Relaxed structures: Bi5SbTe6

One point defect at a time was put into Bi5SbTe6: Te vacancy (site 6 of 6); Bi vacancy (site 2 of 5). The perfect cell has 36 atoms. Its lattice was held, and the atoms relaxed.

Bi5SbTe6 (P3m1), relaxed in PBE+D3(BJ) (GPAW):
{"group": "P3m1", "cell": {"a": 4.398, "c": 23.731}, "sites": [["Bi", "1a", 0, 0, 0.1242], ["Bi", "1a", 0, 0, 0.8743], ["Bi", "1b", "1/3", "2/3", 0.4686], ["Bi", "1b", "1/3", "2/3", 0.7053], ["Bi", "1c", "2/3", "1/3", 0.2932], ["Sb", "1c", "2/3", "1/3", 0.5363], ["Te", "1a", 0, 0, 0.367], ["Te", "1a", 0, 0, 0.6321], ["Te", "1b", "1/3", "2/3", 0.2099], ["Te", "1b", "1/3", "2/3", 0.9475], ["Te", "1c", "2/3", "1/3", 0.0515], ["Te", "1c", "2/3", "1/3", 0.7901]]}

A neutral Te vacancy (site 6 of 6) in Bi5SbTe6 (P3m1), 36-atom cell, relaxed in PBE+D3(BJ) (GPAW):
{"group": "P31m", "cell": {"a": 7.617, "c": 23.731}, "sites": [["Bi", "1a", 0, 0, 0.2945], ["Bi", "2b", "1/3", "2/3", 0.2936], ["Bi", "3c", 0, 0.294, 0.7078], ["Bi", "3c", 0, 0.3299, 0.4713], ["Bi", "3c", 0, 0.661, 0.8697], ["Bi", "3c", 0, 0.6653, 0.1239], ["Sb", "1a", 0, 0, 0.5413], ["Sb", "2b", "1/3", "2/3", 0.538], ["Te", "1a", 0, 0, 0.0513], ["Te", "2b", "1/3", "2/3", 0.0508], ["Te", "2b", "1/3", "2/3", 0.7878], ["Te", "3c", 0, 0.3327, 0.2095], ["Te", "3c", 0, 0.3409, 0.9431], ["Te", "3c", 0, 0.6545, 0.6345], ["Te", "3c", 0, 0.6661, 0.3677]]}

A neutral Bi vacancy (site 2 of 5) in Bi5SbTe6 (P3m1), 36-atom cell, spin-polarized, relaxed in PBE+D3(BJ) (GPAW):
{"group": "P31m", "cell": {"a": 7.617, "c": 23.731}, "sites": [["Bi", "1a", 0, 0, 0.4787], ["Bi", "2b", "1/3", "2/3", 0.4707], ["Bi", "2b", "1/3", "2/3", 0.7057], ["Bi", "3c", 0, 0.334, 0.1223], ["Bi", "3c", 0, 0.3399, 0.8697], ["Bi", "3c", 0, 0.6661, 0.2942], ["Sb", "3c", 0, 0.6522, 0.5419], ["Te", "1a", 0, 0, 0.2114], ["Te", "1a", 0, 0, 0.9434], ["Te", "2b", "1/3", "2/3", 0.2108], ["Te", "2b", "1/3", "2/3", 0.9451], ["Te", "3c", 0, 0.3301, 0.3698], ["Te", "3c", 0, 0.3437, 0.631], ["Te", "3c", 0, 0.6663, 0.0492], ["Te", "3c", 0, 0.6728, 0.7875]]}
